Relaxed structures: Li2PtF6

Films of Li2PtF6 with (100) faces were cut to different thicknesses. Each has the bulk's composition, and bare surfaces. The in-plane lattice was held at the bulk's, and all atoms relaxed.

Li2PtF6 (P42/mnm), relaxed in PBEsol:
{"group": "P4_2/mnm", "cell": {"a": 4.647, "c": 9.175}, "sites": [["F", "4g", 0.2041, 0.2041, 0.5], ["F", "8j", 0.1924, 0.1924, 0.1612], ["Li", "4e", 0, 0, 0.3365], ["Pt", "2a", 0, 0, 0]]}

The (100) surface of Li2PtF6 (P42/mnm), 4.6 Å film, relaxed in PBEsol:
18
Lattice="4.6466 0 0 0 9.1754 0 0 0 17.22" pbc="T T F"
F 0.971 1.431 6.476
F 0.971 7.744 6.476
F 0.289 4.588 6.671
Pt 0.052 0 7.371
Li 0.319 3.015 7.435
Li 0.319 6.16 7.435
F 3.739 1.509 8.177
F 3.739 7.666 8.177
F 3.54 4.588 8.336
F 1.217 0 8.884
F 1.416 3.078 9.043
F 1.416 6.097 9.043
Li 2.643 1.573 9.785
Pt 2.375 4.588 9.849
Li 2.643 7.603 9.785
F 2.612 0 10.549
F 3.294 3.156 10.744
F 3.294 6.019 10.744

The (100) surface of Li2PtF6 (P42/mnm), 4.6 Å film, relaxed in r2SCAN:
18
Lattice="4.6245 0 0 0 9.1163 0 0 0 17.22" pbc="T T F"
F 0.987 1.427 6.515
F 0.987 7.689 6.515
F 0.405 4.558 6.69
Pt 0.027 0 7.373
Li 0.301 3.004 7.447
Li 0.301 6.112 7.447
F 3.673 1.513 8.151
F 3.673 7.603 8.151
F 3.519 4.558 8.362
F 1.207 0 8.858
F 1.361 3.045 9.069
F 1.361 6.071 9.069
Li 2.613 1.554 9.773
Pt 2.339 4.558 9.847
Li 2.613 7.563 9.773
F 2.717 0 10.53
F 3.3 3.131 10.705
F 3.3 5.986 10.705

The (100) surface of Li2PtF6 (P42/mnm), 7.0 Å film, relaxed in PBEsol:
27
Lattice="4.6466 0 0 0 9.1754 0 0 0 19.5433" pbc="T T F"
F 0.736 4.588 6.448
F 0.834 1.432 6.543
F 0.834 7.743 6.543
Li 0.206 3.193 7.324
Li 0.206 5.982 7.324
Pt 4.594 0 7.463
F 3.608 1.473 8.276
F 3.586 4.588 8.303
F 3.608 7.703 8.276
F 1.21 0 8.901
F 1.369 3.115 8.935
F 1.369 6.061 8.935
Li 2.323 1.622 9.772
Pt 2.323 4.588 9.772
Li 2.323 7.553 9.772
F 3.436 0 10.643
F 3.278 3.115 10.608
F 3.278 6.061 10.608
F 1.061 4.588 11.24
F 1.039 1.473 11.267
F 1.039 7.703 11.267
Pt 0.052 0 12.08
Li 4.441 3.193 12.219
Li 4.441 5.982 12.219
F 3.812 1.432 13
F 3.812 7.743 13
F 3.911 4.588 13.095

The (100) surface of Li2PtF6 (P42/mnm), 7.0 Å film, relaxed in r2SCAN:
27
Lattice="4.6245 0 0 0 9.1163 0 0 0 19.5433" pbc="T T F"
F 0.835 4.558 6.486
F 0.867 1.427 6.585
F 0.867 7.69 6.585
Li 0.213 3.204 7.353
Li 0.213 5.912 7.353
Pt 4.567 0 7.471
F 3.557 1.463 8.269
F 3.578 4.558 8.298
F 3.557 7.653 8.269
F 1.173 0 8.909
F 1.341 3.078 8.954
F 1.341 6.038 8.954
Li 2.312 1.632 9.772
Pt 2.312 4.558 9.772
Li 2.312 7.484 9.772
F 3.452 0 10.635
F 3.284 3.078 10.589
F 3.284 6.038 10.589
F 1.046 4.558 11.246
F 1.067 1.463 11.274
F 1.067 7.653 11.274
Pt 0.057 0 12.072
Li 4.411 3.204 12.191
Li 4.411 5.912 12.191
F 3.758 1.427 12.958
F 3.758 7.69 12.958
F 3.79 4.558 13.057

The (100) surface of Li2PtF6 (P42/mnm), 9.3 Å film, relaxed in PBEsol:
36
Lattice="4.6466 0 0 0 9.1754 0 0 0 21.8666" pbc="T T F"
F 0.854 1.431 6.512
F 0.706 4.588 6.486
F 0.854 7.744 6.512
Li 0.243 3.175 7.347
Li 0.243 6.001 7.347
Pt 4.604 0 7.421
F 3.621 1.483 8.219
F 3.621 7.692 8.219
F 3.63 4.588 8.38
F 1.205 0 8.838
F 1.412 3.099 8.962
F 1.412 6.076 8.962
Li 2.428 1.563 9.814
Pt 2.337 4.588 9.803
Li 2.428 7.612 9.814
F 3.333 0 10.599
F 3.284 3.122 10.672
F 3.284 6.053 10.672
F 0.961 1.466 11.194
F 0.961 7.71 11.194
F 1.01 4.588 11.267
Pt 0.013 0 12.063
Li 0.104 3.024 12.052
Li 0.104 6.151 12.052
F 3.735 1.489 12.905
F 3.735 7.687 12.905
F 3.529 4.588 13.029
F 1.306 0 13.486
F 1.298 3.105 13.647
F 1.298 6.071 13.647
Pt 2.281 4.588 14.446
Li 2.566 1.413 14.519
Li 2.566 7.762 14.519
F 3.029 0 15.381
F 3.178 3.157 15.355
F 3.178 6.019 15.355

The (100) surface of Li2PtF6 (P42/mnm), 9.3 Å film, relaxed in r2SCAN:
36
Lattice="4.6245 0 0 0 9.1163 0 0 0 21.8666" pbc="T T F"
F 0.823 4.558 6.543
F 0.874 1.425 6.566
F 0.874 7.691 6.566
Pt 4.567 0 7.447
Li 0.25 3.174 7.366
Li 0.25 5.942 7.366
F 3.569 1.478 8.233
F 3.569 7.638 8.233
F 3.608 4.558 8.374
F 1.176 0 8.859
F 1.376 3.066 8.984
F 1.376 6.05 8.984
Li 2.397 1.554 9.826
Pt 2.32 4.558 9.802
Li 2.397 7.562 9.826
F 3.314 0 10.59
F 3.283 3.093 10.659
F 3.283 6.023 10.659
F 0.971 1.465 11.208
F 0.971 7.651 11.208
F 1.002 4.558 11.277
Li 0.085 3.004 12.04
Li 0.085 6.112 12.04
Pt 0.008 0 12.065
F 3.689 1.492 12.883
F 3.689 7.624 12.883
F 3.489 4.558 13.008
F 1.296 0 13.492
F 1.256 3.08 13.634
F 1.256 6.037 13.634
Pt 2.254 4.558 14.42
Li 2.563 1.384 14.501
Li 2.563 7.732 14.501
F 3.135 0 15.323
F 3.186 3.133 15.301
F 3.186 5.983 15.301
